Relaxed structures: NaScZn4N4

One point defect at a time was put into NaScZn4N4: N vacancy (next to 1 Na, 2 Sc and 4 Zn); Zn vacancy (4-fold site). The perfect cell has 30 atoms. Its lattice was held, and the atoms relaxed.

A neutral N vacancy (next to 1 Na, 2 Sc and 4 Zn) in NaScZn4N4 (P2/m), 30-atom cell, relaxed in PBEsol:
29
Lattice="-0.0335 -3.3429 -5.7739 -5.8208 3.3429 -0.0332 5.7873 3.3429 -5.7407" pbc="T T T"
Sc -0.088 3.211 -8.773
Na 2.907 1.654 -8.57
N 0.838 -1.641 -7.334
N 0.847 1.604 -7.27
N -1.83 3.382 -7.056
N -2.092 -0.015 -6.956
N 3.912 3.329 -6.993
Zn 1.895 3.369 -6.779
Zn -1.049 -1.633 -6.661
Zn 1.991 -0.043 -6.678
Zn -0.797 5.059 -6.694
Zn -1.077 1.615 -6.637
Zn 0.99 1.697 -5.088
Zn 1.036 4.998 -5.035
Zn 0.941 -1.674 -4.924
Zn -2.116 -0.047 -4.875
Zn 3.795 3.338 -4.894
Zn -1.955 3.382 -4.913
N 1.835 0.015 -4.396
N -4.041 0.002 -4.265
N 1.846 3.329 -4.302
N -0.907 1.691 -4.181
N -0.882 5 -4.161
N -0.9 -1.657 -4.075
Sc -0.044 0.152 -3.087
Sc 0.147 3.344 -2.992
Na -2.924 1.741 -2.899
Na -2.928 4.954 -2.9
Zn -4.048 3.332 -0.933

A neutral Zn vacancy (4-fold site) in NaScZn4N4 (P2/m), 30-atom cell, spin-polarized, relaxed in PBEsol:
29
Lattice="-0.0335 -3.3429 -5.7739 -5.8208 3.3429 -0.0332 5.7873 3.3429 -5.7407" pbc="T T T"
Sc 0.006 3.264 -8.634
Na 2.841 1.774 -8.501
N 0.876 -1.633 -7.39
N 0.761 1.57 -7.36
N 0.765 5.127 -7.311
N -1.912 3.32 -7.107
N 4.137 3.36 -7.053
N -2.025 -0.033 -6.989
Zn 1.934 -0.031 -6.682
Zn -3.974 0.059 -6.743
Zn -0.953 -1.605 -6.577
Zn -1.08 1.619 -6.625
Zn -1.059 4.971 -6.526
Zn 1.044 1.815 -5.225
Zn 1.057 4.916 -5.161
Zn 3.712 3.41 -4.955
Zn -2.069 0 -4.852
Zn -4.838 1.671 -4.894
Zn -2.024 3.271 -4.8
N 1.821 0.052 -4.48
N -4.035 -0.031 -4.378
N 1.848 3.349 -4.295
N -0.882 4.995 -4.254
N -0.928 -1.654 -4.197
N -0.909 1.666 -4.207
Sc -0.032 0.055 -2.953
Sc 0.141 3.346 -3.029
Na 2.916 1.68 -2.924
Na -2.958 1.512 -2.677
